Relaxed structures: InGaPAs

In InGaPAs, one P atom in 7 was replaced by C, S or Te. All runs used one cell of 28 atoms, in which the atoms and the lattice relaxed.

C substituting for P in InGaPAs (R3m), 1 in 7, relaxed in PBE (VASP):
{"group": "R3", "cell": {"a": 10.819, "c": 20.126}, "sites": [["As", "3a", 0, 0, 0.6293], ["As", "9b", 0.0459, 0.8104, 0.2929], ["As", "9b", 0.1466, 0.4343, 0.6313], ["C", "3a", 0, 0, 0.1193], ["Ga", "3a", 0, 0, 0.0198], ["Ga", "9b", 0.0481, 0.8082, 0.6687], ["Ga", "9b", 0.142, 0.4298, 0.0034], ["In", "3a", 0, 0, 0.4978], ["In", "9b", 0.0412, 0.8323, 0.159], ["In", "9b", 0.146, 0.4287, 0.4987], ["P", "9b", 0.0514, 0.8073, 0.7864], ["P", "9b", 0.1428, 0.4236, 0.1209]]}

S substituting for P in InGaPAs (R3m), 1 in 7, relaxed in PBE (VASP):
{"group": "R3", "cell": {"a": 10.994, "c": 20.391}, "sites": [["As", "3a", 0, 0, 0.6294], ["As", "9b", 0.0477, 0.8107, 0.2971], ["As", "9b", 0.1424, 0.4271, 0.63], ["Ga", "3a", 0, 0, 0.9984], ["Ga", "9b", 0.0466, 0.8095, 0.6686], ["Ga", "9b", 0.1427, 0.4278, 0.0023], ["In", "3a", 0, 0, 0.4979], ["In", "9b", 0.0489, 0.8035, 0.1664], ["In", "9b", 0.1441, 0.4286, 0.4984], ["P", "9b", 0.0492, 0.8111, 0.786], ["P", "9b", 0.1418, 0.4283, 0.1195], ["S", "3a", 0, 0, 0.1195]]}

Te substituting for P in InGaPAs (R3m), 1 in 7, relaxed in PBE (VASP):
{"group": "R3", "cell": {"a": 11.082, "c": 20.555}, "sites": [["As", "3a", 0, 0, 0.6297], ["As", "9b", 0.0493, 0.8095, 0.2988], ["As", "9b", 0.1405, 0.4242, 0.6282], ["Ga", "3a", 0, 0, 0.9878], ["Ga", "9b", 0.0465, 0.8102, 0.6699], ["Ga", "9b", 0.1435, 0.4269, 0.0019], ["In", "3a", 0, 0, 0.4979], ["In", "9b", 0.0534, 0.7891, 0.1698], ["In", "9b", 0.1398, 0.4285, 0.4976], ["P", "9b", 0.0444, 0.8107, 0.7866], ["P", "9b", 0.1428, 0.4318, 0.1188], ["Te", "3a", 0, 0, 0.1202]]}
